Relaxed structures: LaLuAl2O6

In LaLuAl2O6, every Lu atom was replaced by Sc or Bi. Each began in the structure of LaLuAl2O6, and the atoms and the lattice relaxed within its symmetry.

LaScAl2O6 (P4/mmm), held on the lattice of LaLuAl2O6, relaxed in PBE (VASP):
{"group": "P4/mmm", "cell": {"a": 3.745, "c": 7.487}, "sites": [["Al", "2g", 0, 0, 0.2412], ["La", "1d", 0.5, 0.5, 0.5], ["O", "1a", 0, 0, 0], ["O", "1b", 0, 0, 0.5], ["O", "4i", 0, 0.5, 0.2388], ["Sc", "1c", 0.5, 0.5, 0]]}
